Computed properties of Co4GaSn3 (R3)

Co4GaSn3 was built from Co4GaGe3 (R3) by replacing Ge by Sn.

PBE: plane-wave DFT (VASP), gave the structure
MACE-MPA-0: machine-learned potential, relaxed for itself
r2SCAN: meta-GGA DFT (VASP), at the PBE geometry

Computing times, on virtual CPUs of a shared server
Method | k-points | One run
PBE (VASP) | 9×9×9 | 4.8 min on 16 CPUs
r2SCAN (VASP) | 9×9×9 | 17 min on 12 CPUs
MACE-MPA-0 | n/a | under 1 s on 1 CPU
One run is the wall time to compute the 8-atom cell from scratch, at fixed geometry with those k-points, plus any analysis of its bands, orbitals and charges, which differs between methods.

The density of states is a broadened average over interpolated bands, and can be 20% or more from the value at the Fermi level itself. The spins were started parallel, and another order may lie lower.

The crystal is trigonal, R3 (No. 146, hexagonal axes), with a = 6.986 Å, c = 8.555 Å. Its sites are Co 3a (0, 0, 0.636), 9b (0.0232, 0.2547, 0.124); Ga 3a (0, 0, 0.338); Sn 9b (0.6176, 0.0553, 0.219).

Property | Method and value
Formation energy (eV/atom) | PBE gives 0.014, MACE-MPA-0 gives 0.000
Spin moment per atom (μB) | PBE gives 0.16, r2SCAN gives 0.37
Volume per atom (Å³) | PBE gives 15.07, MACE-MPA-0 gives 14.96
Bulk modulus (GPa) | MACE-MPA-0 gives 137
Density of states at E_F (states/eV per atom) | PBE gives 0.78, r2SCAN gives 0.22

It has no band gap in PBE, and the states at the Fermi level are mainly Co d.

At 0 K, MACE-MPA-0 finds no imaginary vibration in a supercell of 64 atoms.